Au2AgCu (Fm-3m)

Au2AgCu was derived from Pt2AgCu (Fm-3m; itself made from Pt2CuZn by substitution) by replacing Pt by Au.

Structure relaxed by PBEsol in the program VASP. Relaxed separately: the machine-learned potential PET-OMat-S.

Computing times, on virtual CPUs of a shared server
Method | k-points | One run
PBEsol (VASP) | 10×10×10 | 38 s on 1 CPU
r2SCAN (VASP) | 10×10×10 | 4.4 min on 1 CPU
PET-OMat-S | n/a | under 1 s on 1 CPU
One run is the wall time to compute the 4-atom cell from scratch, at fixed geometry with those k-points, plus any analysis of its bands, orbitals and charges, which differs between methods.

A machine-learned potential finds that this structure, once disturbed, distorts and gains at least 25 meV per atom. The density of states is a broadened average over interpolated bands, and can be 20% or more from the value at the Fermi level itself. The Fermi velocity is from interpolated bands, which at times puts it 10 to 20% too low.

The crystal is cubic (Fm-3m). Its primitive cell in extended XYZ format, in Å:
4
Lattice="0 3.1504 3.1504 3.1504 0 3.1504 3.1504 3.1504 0" pbc="T T T"
Cu 0 0 0
Ag 3.15 3.15 3.15
Au 4.726 4.726 4.726
Au 1.575 1.575 1.575

Method | Formation energy (eV/atom) | Volume per atom (Å³) | Density of states at E_F (states/eV per atom) | Mean Fermi velocity (10⁵ m/s)
PBEsol | 0.012 | 15.63 | 0.28 | 12.4
PET-OMat-S | −0.008 | 16.53 | n/a | n/a

It has no band gap in PBEsol.

At 0 K, PET-OMat-S finds almost no stiffness against one strain.